Relaxed structures: C18H10F3NO6S4

Hydrostatic pressure was applied to C18H10F3NO6S4. The atoms and the lattice relaxed at each pressure.

C18H10F3NO6S4 (P-1), relaxed in rVV10:
{"group": "P-1", "cell": {"a": 7.88, "b": 8.011, "c": 16.465, "alpha": 92.39, "beta": 102.07, "gamma": 107.87}, "sites": [["C", "2i", 0.0028, 0.4807, 0.2277], ["C", "2i", 0.0362, 0.4544, 0.8559], ["C", "2i", 0.0536, 0.631, 0.6321], ["C", "2i", 0.0736, 0.769, 0.0589], ["C", "2i", 0.1359, 0.6867, 0.5688], ["C", "2i", 0.1462, 0.4238, 0.2585], ["C", "2i", 0.2214, 0.8219, 0.4355], ["C", "2i", 0.2229, 0.9024, 0.3613], ["C", "2i", 0.3015, 0.4325, 0.2194], ["C", "2i", 0.3104, 0.9412, 0.8143], ["C", "2i", 0.3345, 0.0805, 0.8853], ["C", "2i", 0.3363, 0.0883, 0.683], ["C", "2i", 0.3684, 0.7628, 0.4734], ["C", "2i", 0.3757, 0.9232, 0.3283], ["C", "2i", 0.3892, 0.4043, 0.0904], ["C", "2i", 0.4175, 0.004, 0.2522], ["C", "2i", 0.4776, 0.133, 0.6335], ["C", "2i", 0.4784, 0.2148, 0.5608], ["F", "2i", 0.2381, 0.0068, 0.9421], ["F", "2i", 0.2711, 0.2138, 0.8573], ["F", "2i", 0.4869, 0.843, 0.0726], ["H", "2i", 0.0669, 0.2298, 0.9623], ["H", "2i", 0.1083, 0.69, 0.013], ["H", "2i", 0.1089, 0.9452, 0.3314], ["H", "2i", 0.1632, 0.8886, 0.785], ["H", "2i", 0.1705, 0.9027, 0.0728], ["H", "2i", 0.3405, 0.4407, 0.0287], ["H", "2i", 0.3576, 0.8354, 0.8409], ["H", "2i", 0.366, 0.2616, 0.5323], ["H", "2i", 0.4023, 0.2721, 0.0862], ["H", "2i", 0.4804, 0.4996, 0.8766], ["N", "2i", 0.4102, 0.0124, 0.7524], ["O", "2i", 0.0948, 0.6948, 0.1389], ["O", "2i", 0.1752, 0.5299, 0.91], ["O", "2i", 0.1842, 0.1059, 0.6698], ["O", "2i", 0.2463, 0.3995, 0.1354], ["O", "2i", 0.3301, 0.0735, 0.2024], ["O", "2i", 0.459, 0.4683, 0.2605], ["S", "2i", 0.038, 0.7843, 0.4851], ["S", "2i", 0.1533, 0.5222, 0.7109], ["S", "2i", 0.1583, 0.3461, 0.3577], ["S", "2i", 0.3451, 0.6529, 0.5625]]}

C18H10F3NO6S4 (P-1), at 1 GPa, relaxed in rVV10:
{"group": "P-1", "cell": {"a": 7.784, "b": 7.798, "c": 16.279, "alpha": 92.76, "beta": 103.32, "gamma": 108.12}, "sites": [["C", "2i", 0.0023, 0.4826, 0.2256], ["C", "2i", 0.0389, 0.4533, 0.8595], ["C", "2i", 0.0531, 0.6302, 0.6337], ["C", "2i", 0.0662, 0.7784, 0.0558], ["C", "2i", 0.1361, 0.6864, 0.5702], ["C", "2i", 0.1475, 0.4236, 0.2573], ["C", "2i", 0.2192, 0.9038, 0.3609], ["C", "2i", 0.2197, 0.8225, 0.4361], ["C", "2i", 0.3055, 0.4375, 0.2191], ["C", "2i", 0.3158, 0.9407, 0.8159], ["C", "2i", 0.3378, 0.0904, 0.6831], ["C", "2i", 0.342, 0.0858, 0.8876], ["C", "2i", 0.369, 0.7612, 0.4749], ["C", "2i", 0.3727, 0.9238, 0.3281], ["C", "2i", 0.3935, 0.4022, 0.0898], ["C", "2i", 0.4128, 0.0065, 0.2515], ["C", "2i", 0.4772, 0.2175, 0.5594], ["C", "2i", 0.4783, 0.1344, 0.633], ["F", "2i", 0.2504, 0.0098, 0.946], ["F", "2i", 0.2702, 0.2175, 0.8587], ["F", "2i", 0.4751, 0.8288, 0.0703], ["H", "2i", 0.0791, 0.2283, 0.9674], ["H", "2i", 0.1035, 0.9477, 0.33], ["H", "2i", 0.1063, 0.7019, 0.0098], ["H", "2i", 0.1597, 0.9188, 0.0717], ["H", "2i", 0.165, 0.8844, 0.7857], ["H", "2i", 0.3524, 0.4523, 0.0294], ["H", "2i", 0.3636, 0.2664, 0.5303], ["H", "2i", 0.3657, 0.8338, 0.8433], ["H", "2i", 0.3944, 0.2626, 0.0801], ["H", "2i", 0.4703, 0.5095, 0.8718], ["N", "2i", 0.4147, 0.0129, 0.7535], ["O", "2i", 0.0917, 0.7025, 0.1366], ["O", "2i", 0.1803, 0.5355, 0.9157], ["O", "2i", 0.1837, 0.109, 0.67], ["O", "2i", 0.2484, 0.399, 0.1337], ["O", "2i", 0.3243, 0.0807, 0.2021], ["O", "2i", 0.4672, 0.483, 0.2623], ["S", "2i", 0.0354, 0.7861, 0.4854], ["S", "2i", 0.1532, 0.5171, 0.713], ["S", "2i", 0.1599, 0.3428, 0.357], ["S", "2i", 0.3463, 0.649, 0.5646]]}

C18H10F3NO6S4 (P-1), at 2 GPa, relaxed in rVV10:
{"group": "P-1", "cell": {"a": 7.666, "b": 7.709, "c": 16.075, "alpha": 76.61, "beta": 78.35, "gamma": 71.77}, "sites": [["C", "2i", 0.0095, 0.8472, 0.7452], ["C", "2i", 0.0591, 0.509, 0.8138], ["C", "2i", 0.0753, 0.037, 0.3314], ["C", "2i", 0.0892, 0.5372, 0.114], ["C", "2i", 0.0937, 0.3383, 0.3196], ["C", "2i", 0.0938, 0.8504, 0.3641], ["C", "2i", 0.137, 0.148, 0.3702], ["C", "2i", 0.1766, 0.776, 0.4397], ["C", "2i", 0.2065, 0.0095, 0.0533], ["C", "2i", 0.2217, 0.0755, 0.4442], ["C", "2i", 0.2409, 0.8872, 0.4787], ["C", "2i", 0.3166, 0.5587, 0.5735], ["C", "2i", 0.3744, 0.4115, 0.6367], ["C", "2i", 0.3971, 0.6868, 0.9117], ["C", "2i", 0.4257, 0.1018, 0.7458], ["C", "2i", 0.4432, 0.9041, 0.7832], ["C", "2i", 0.4484, 0.8283, 0.1358], ["C", "2i", 0.4869, 0.2154, 0.7783], ["F", "2i", 0.0095, 0.6812, 0.0535], ["F", "2i", 0.1852, 0.3925, 0.073], ["F", "2i", 0.2158, 0.5916, 0.1433], ["H", "2i", 0.0477, 0.7652, 0.3329], ["H", "2i", 0.0622, 0.0836, 0.0715], ["H", "2i", 0.1195, 0.3869, 0.7827], ["H", "2i", 0.1654, 0.5343, 0.8422], ["H", "2i", 0.2169, 0.8834, 0.0307], ["H", "2i", 0.2526, 0.6829, 0.9242], ["H", "2i", 0.2739, 0.1604, 0.4732], ["H", "2i", 0.2794, 0.0976, 0.0052], ["H", "2i", 0.454, 0.6614, 0.9718], ["H", "2i", 0.4796, 0.5887, 0.8701], ["N", "2i", 0.0139, 0.3303, 0.2488], ["O", "2i", 0.0891, 0.8867, 0.7939], ["O", "2i", 0.1132, 0.4809, 0.3326], ["O", "2i", 0.2878, 0.9611, 0.1335], ["O", "2i", 0.3983, 0.876, 0.8696], ["O", "2i", 0.4657, 0.2564, 0.9224], ["O", "2i", 0.4982, 0.7843, 0.7383], ["S", "2i", 0.2135, 0.5418, 0.4885], ["S", "2i", 0.3432, 0.1893, 0.6454], ["S", "2i", 0.3562, 0.7753, 0.5684], ["S", "2i", 0.4923, 0.4311, 0.7164]]}

C18H10F3NO6S4 (P-1), at 3 GPa, relaxed in rVV10:
{"group": "P-1", "cell": {"a": 7.534, "b": 7.66, "c": 15.891, "alpha": 77.1, "beta": 78.65, "gamma": 71.89}, "sites": [["C", "2i", 0.0127, 0.8498, 0.7442], ["C", "2i", 0.0612, 0.512, 0.8138], ["C", "2i", 0.075, 0.0347, 0.3325], ["C", "2i", 0.0921, 0.5256, 0.1134], ["C", "2i", 0.0926, 0.3374, 0.3215], ["C", "2i", 0.0938, 0.8476, 0.3649], ["C", "2i", 0.1372, 0.1468, 0.3722], ["C", "2i", 0.1774, 0.7733, 0.4413], ["C", "2i", 0.1919, 0.005, 0.0503], ["C", "2i", 0.223, 0.0744, 0.4471], ["C", "2i", 0.2424, 0.8854, 0.4813], ["C", "2i", 0.3189, 0.5564, 0.5761], ["C", "2i", 0.3776, 0.4082, 0.6393], ["C", "2i", 0.3964, 0.6799, 0.9122], ["C", "2i", 0.4276, 0.0981, 0.7484], ["C", "2i", 0.4448, 0.833, 0.131], ["C", "2i", 0.4473, 0.8995, 0.785], ["C", "2i", 0.49, 0.2116, 0.782], ["F", "2i", 0.0137, 0.656, 0.047], ["F", "2i", 0.1969, 0.3714, 0.0797], ["F", "2i", 0.2136, 0.5952, 0.1408], ["H", "2i", 0.0454, 0.0783, 0.0696], ["H", "2i", 0.0472, 0.7622, 0.3327], ["H", "2i", 0.1189, 0.3864, 0.7839], ["H", "2i", 0.1711, 0.5361, 0.8419], ["H", "2i", 0.2025, 0.8765, 0.0286], ["H", "2i", 0.2485, 0.6797, 0.9242], ["H", "2i", 0.2635, 0.093, 0.0007], ["H", "2i", 0.2752, 0.1599, 0.4771], ["H", "2i", 0.455, 0.6501, 0.9729], ["H", "2i", 0.4776, 0.5826, 0.8689], ["N", "2i", 0.0097, 0.3287, 0.2505], ["O", "2i", 0.0935, 0.8905, 0.7935], ["O", "2i", 0.1136, 0.481, 0.3342], ["O", "2i", 0.2776, 0.9599, 0.1303], ["O", "2i", 0.4014, 0.8695, 0.8721], ["O", "2i", 0.4644, 0.2473, 0.9289], ["O", "2i", 0.4938, 0.2202, 0.2612], ["S", "2i", 0.2143, 0.5387, 0.4899], ["S", "2i", 0.3444, 0.1859, 0.6471], ["S", "2i", 0.3598, 0.7733, 0.5717], ["S", "2i", 0.4987, 0.4266, 0.7198]]}

C18H10F3NO6S4 (P-1), at 3 GPa, relaxed in HSE06+D3(BJ):
{"group": "P-1", "cell": {"a": 7.569, "b": 7.626, "c": 15.925, "alpha": 76.51, "beta": 78.17, "gamma": 71.72}, "sites": [["C", "2i", 0.0148, 0.846, 0.7436], ["C", "2i", 0.0643, 0.5088, 0.812], ["C", "2i", 0.0715, 0.0367, 0.333], ["C", "2i", 0.0852, 0.5354, 0.1152], ["C", "2i", 0.0882, 0.3395, 0.3205], ["C", "2i", 0.0912, 0.8495, 0.3654], ["C", "2i", 0.1332, 0.1479, 0.3716], ["C", "2i", 0.176, 0.7746, 0.4404], ["C", "2i", 0.2055, 0.0061, 0.0545], ["C", "2i", 0.22, 0.0751, 0.445], ["C", "2i", 0.2408, 0.8859, 0.4791], ["C", "2i", 0.32, 0.5565, 0.5725], ["C", "2i", 0.3783, 0.4092, 0.6357], ["C", "2i", 0.3973, 0.6896, 0.9113], ["C", "2i", 0.429, 0.1015, 0.745], ["C", "2i", 0.4456, 0.8283, 0.1364], ["C", "2i", 0.4467, 0.9029, 0.7835], ["C", "2i", 0.4901, 0.2153, 0.7771], ["F", "2i", 0.0066, 0.676, 0.0549], ["F", "2i", 0.1799, 0.3901, 0.0762], ["F", "2i", 0.2103, 0.59, 0.1436], ["H", "2i", 0.0449, 0.7639, 0.3343], ["H", "2i", 0.0598, 0.0802, 0.0719], ["H", "2i", 0.124, 0.3856, 0.7813], ["H", "2i", 0.1723, 0.533, 0.8399], ["H", "2i", 0.2165, 0.8795, 0.0319], ["H", "2i", 0.2519, 0.6859, 0.9237], ["H", "2i", 0.2723, 0.1603, 0.4739], ["H", "2i", 0.2781, 0.0944, 0.0057], ["H", "2i", 0.4538, 0.6624, 0.9717], ["H", "2i", 0.4798, 0.5897, 0.8701], ["N", "2i", 0.0078, 0.3309, 0.2507], ["O", "2i", 0.0928, 0.8859, 0.7921], ["O", "2i", 0.1074, 0.4815, 0.333], ["O", "2i", 0.2852, 0.959, 0.1337], ["O", "2i", 0.4006, 0.8759, 0.869], ["O", "2i", 0.4668, 0.2559, 0.9212], ["O", "2i", 0.4964, 0.2166, 0.2608], ["S", "2i", 0.2144, 0.5404, 0.4887], ["S", "2i", 0.3473, 0.1877, 0.645], ["S", "2i", 0.3592, 0.7724, 0.5674], ["S", "2i", 0.4955, 0.4305, 0.7145]]}
